Relaxed structures: LiSiNO

Films of LiSiNO with (100) faces were cut to different thicknesses. Each has the bulk's composition, and bare surfaces. Indices refer to the conventional cell of the ordered crystal (Pca21). The in-plane lattice was held at the bulk's, and all atoms relaxed.

LiSiNO (Pca21), relaxed in PBE:
{"group": "Pca2_1", "cell": {"a": 5.235, "b": 6.411, "c": 4.789}, "sites": [["Li", "4a", 0.0989, 0.6131, 0.9965], ["N", "4a", 0.1093, 0.085, 0.6489], ["O", "4a", 0.0389, 0.6554, 0.5919], ["Si", "4a", 0.0808, 0.1203, 0.0127]]}

The (100) surface of LiSiNO (Pca21), 5.2 Å film, relaxed in PBE:
16
Lattice="6.4106 0 0 0 4.7892 0 0 0 16.7624" pbc="T T F"
Li 3.94 0.017 6.392
N 5.899 4.074 6.437
O 4.183 1.864 6.503
Si 5.609 2.487 6.752
O 2.281 4.361 7.256
Li 2.597 2.402 7.398
Si 0.707 4.698 7.46
N 0.425 1.648 7.609
N 0.425 4.043 9.154
Si 0.707 2.304 9.302
Li 2.597 0.007 9.364
O 2.281 1.966 9.506
Si 5.609 0.093 10.01
N 5.899 1.679 10.325
O 4.183 4.259 10.259
Li 3.94 2.412 10.37

The (100) surface of LiSiNO (Pca21), 7.9 Å film, relaxed in PBE:
24
Lattice="6.4106 0 0 0 4.7892 0 0 0 19.3799" pbc="T T F"
N 5.803 4.093 6.552
Li 2.419 2.468 6.713
O 2.202 4.32 6.919
Si 5.587 2.531 6.986
O 4.149 1.906 7.22
Si 0.736 4.69 7.443
Li 3.961 4.785 7.365
N 0.539 1.67 7.635
N 0.571 4.068 9.149
Si 0.781 2.321 9.299
Li 3.922 2.359 9.314
O 4.206 4.299 9.462
O 2.205 1.905 9.918
Si 5.63 4.716 10.081
Li 2.488 4.753 10.066
N 5.84 1.673 10.231
N 5.872 4.064 11.745
Si 5.674 2.295 11.937
Li 2.45 2.391 12.015
O 2.261 4.301 12.16
Si 0.824 0.136 12.394
O 4.208 1.925 12.461
Li 3.992 0.074 12.667
N 0.608 1.699 12.828

The (100) surface of LiSiNO (Pca21), 10.5 Å film, relaxed in PBE:
32
Lattice="6.4106 0 0 0 4.7892 0 0 0 21.9975" pbc="T T F"
N 5.82 4.101 6.548
Li 2.434 2.479 6.699
O 2.217 4.329 6.917
Si 5.603 2.541 6.985
O 4.164 1.919 7.225
Li 3.972 0.004 7.395
Si 0.751 4.694 7.448
N 0.549 1.674 7.644
N 0.583 4.07 9.146
Si 0.801 2.332 9.299
Li 3.926 2.38 9.257
O 4.226 4.316 9.471
O 2.229 1.921 9.911
Si 5.657 4.706 10.106
Li 2.482 4.757 10.143
N 5.87 1.669 10.253
N 5.87 4.063 11.744
Si 5.657 2.311 11.891
Li 2.482 2.362 11.855
O 2.229 4.315 12.086
O 4.226 1.921 12.527
Si 0.801 4.726 12.699
Li 3.926 4.775 12.74
N 0.583 1.676 12.851
N 0.549 4.068 14.353
Si 0.751 2.3 14.55
Li 3.972 2.399 14.602
O 4.164 4.314 14.772
Si 5.603 0.146 15.012
O 2.217 1.934 15.08
Li 2.434 0.084 15.299
N 5.82 1.707 15.45

The (100) surface of LiSiNO (Pca21), 13.1 Å film, relaxed in PBE:
40
Lattice="6.4106 0 0 0 4.7892 0 0 0 24.615" pbc="T T F"
N 5.807 4.106 6.547
Li 2.422 2.484 6.697
O 2.204 4.334 6.916
Si 5.59 2.545 6.985
O 4.151 1.924 7.226
Li 3.959 0.009 7.399
Si 0.739 4.698 7.448
N 0.535 1.678 7.646
N 0.57 4.074 9.146
Si 0.788 2.337 9.298
Li 3.913 2.388 9.25
O 4.215 4.322 9.471
O 2.218 1.927 9.909
Si 5.646 4.708 10.11
Li 2.473 4.766 10.163
N 5.863 1.67 10.26
N 5.857 4.064 11.743
Li 2.473 2.382 11.819
Si 5.637 2.319 11.89
O 2.208 4.328 12.099
O 4.202 1.933 12.516
Si 0.773 4.714 12.725
Li 3.938 4.776 12.796
N 0.554 1.669 12.872
N 0.548 4.065 14.355
Si 0.765 2.313 14.505
Li 3.937 2.372 14.452
O 4.192 4.322 14.706
O 2.196 1.927 15.144
Si 5.622 4.731 15.317
Li 2.498 4.782 15.365
N 5.84 1.68 15.469
N 5.876 4.072 16.969
Si 5.672 2.303 17.167
Li 2.452 2.403 17.216
O 2.259 4.319 17.389
Si 0.82 0.151 17.63
O 4.207 1.939 17.699
Li 3.989 0.089 17.918
N 0.603 1.711 18.068
